Tetragonal Mg4NbS5 from first principles

This crystal was derived from Mg4VO5 (I4/m) by replacing V by Nb, then replacing O by S.

The geometry is from r2SCAN (500 eV cutoff) under symmetry constraints. Values from the hybrid HSE06 and PBEsol follow a separate relaxation.

Computing times, on virtual CPUs of a shared AMD EPYC server
Method | k-points | One run
r2SCAN | 8×8×8 | 61 s on 1 CPU
PBEsol | 8×8×8 | 42 s on 1 CPU
r2SCAN (second run) | 8×8×8 | 33 s on 1 CPU
HSE06 | 8×8×8 | 53 s on 12 CPUs
One run is the wall time to compute the 10-atom cell from scratch, at fixed geometry with those k-points, plus any analysis of its bands, orbitals and charges, which differs between methods.

The formation energy's elemental references include the S8 molecule. HSE06 tends to make a metal's bands too wide and its moments too large, so a GGA is often nearer to measurement. The density of states is a broadened average over interpolated bands, and can be 20% or more from the value at the Fermi level itself.

The crystal is tetragonal (I4/m). Its primitive cell in extended XYZ format, in Å:
10
Lattice="-4.1261 4.1261 2.5376 4.1261 -4.1261 2.5376 4.1261 4.1261 -2.5376" pbc="T T T"
S 0 0 2.538
S 5.777 0.832 0
S -1.651 3.294 2.538
S 0.832 2.475 0
S 3.294 1.651 2.538
Mg 3.294 1.656 0
Mg 0.832 2.47 2.538
Mg 1.656 4.958 0
Mg 2.47 -0.832 2.538
Nb 0 0 0

At 0 K, r2SCAN finds no imaginary vibration at the zone centre, though the machine-learned potential MACE-MPA-0 finds a vibration that is very soft or unstable.

Property | Method and value
Formation energy (eV/atom) | r2SCAN gives −1.366, HSE06 gives −1.256, PBEsol gives −1.214
Volume per atom (Å³) | r2SCAN gives 17.28, HSE06 gives 17.11, PBEsol gives 16.93
Bulk modulus (GPa) | PBEsol gives 89
Density of states within 0.4 eV of E_F (states/eV per atom) | r2SCAN gives 0.46, HSE06 gives 0.36, PBEsol gives 0.46
Shear modulus (GPa) | PBEsol gives 41

It has no band gap in r2SCAN, and the states at the Fermi level are mainly Nb d. It has none in HSE06 either. PBEsol+DMFT in the program w2dynamics has no result, as its moments came out too far above those with which the cell was relaxed.